Zr4CuZn (P4/mmm)

This crystal was built from Ti4AgZn (P4/mmm) by replacing Ag by Cu, then replacing Ti by Zr.

r2SCAN: meta-GGA DFT (our DFT code), gave the structure
HSE06: hybrid DFT (our DFT code), relaxed for itself
PBEsol: plane-wave DFT (our DFT code), relaxed for itself
MACE-MPA-0: machine-learned potential, relaxed for itself

Computing times, on virtual CPUs of a shared AMD EPYC server
Method | k-points | One run
r2SCAN (our DFT code) | 14×14×4 | 62 s on 1 CPU
PBEsol (our DFT code) | 14×14×4 | 45 s on 1 CPU
OFR2 (VASP) | 14×14×4 | not given
r2SCAN+SOC (our DFT code) | 14×14×4 | 61 s on 2 CPUs
HSE06 (our DFT code) | 11×11×3 | 30 s on 6 CPUs
MACE-MPA-0 | n/a | under 1 s on 1 CPU
One run is the wall time to compute the 6-atom cell from scratch, at fixed geometry with those k-points, plus any analysis of its bands, orbitals and charges, which differs between methods.

HSE06 tends to make a metal's bands too wide and its moments too large, so a GGA is often nearer to measurement. The density of states is a broadened average over interpolated bands, and can be 20% or more from the value at the Fermi level itself.

The crystal is tetragonal (P4/mmm). Its primitive cell in extended XYZ format, in Å:
6
Lattice="3.251 0 0 0 3.251 0 0 0 11.2596" pbc="T T T"
Zr 0 0 3.846
Zr 0 0 7.413
Zr 1.626 1.626 1.7
Zr 1.626 1.626 9.559
Zn 1.626 1.626 5.63
Cu 0 0 0

At 0 K, r2SCAN finds no imaginary vibration at the zone centre.

Property | Method and value
Formation energy (eV/atom) | r2SCAN gives −0.169, HSE06 gives −0.160, PBEsol gives −0.157, MACE-MPA-0 gives −0.169
Volume per atom (Å³) | r2SCAN gives 19.83, HSE06 gives 20.03, PBEsol gives 19.18, MACE-MPA-0 gives 19.96
Bulk modulus (GPa) | HSE06 gives 105, PBEsol gives 113, MACE-MPA-0 gives 103
Density of states at E_F (states/eV per atom) | r2SCAN gives 0.81, HSE06 gives 0.64, PBEsol gives 0.91
Shear modulus (GPa) | PBEsol gives 39, MACE-MPA-0 gives 38
Debye temperature from elasticity (K) | PBEsol gives 292, MACE-MPA-0 gives 288
Highest phonon at Γ (cm⁻¹) | r2SCAN gives 208, HSE06 gives 208, PBEsol gives 206, MACE-MPA-0 gives 180

It has no band gap in r2SCAN, and the states at the Fermi level are mainly Zr d. It has none in HSE06 either.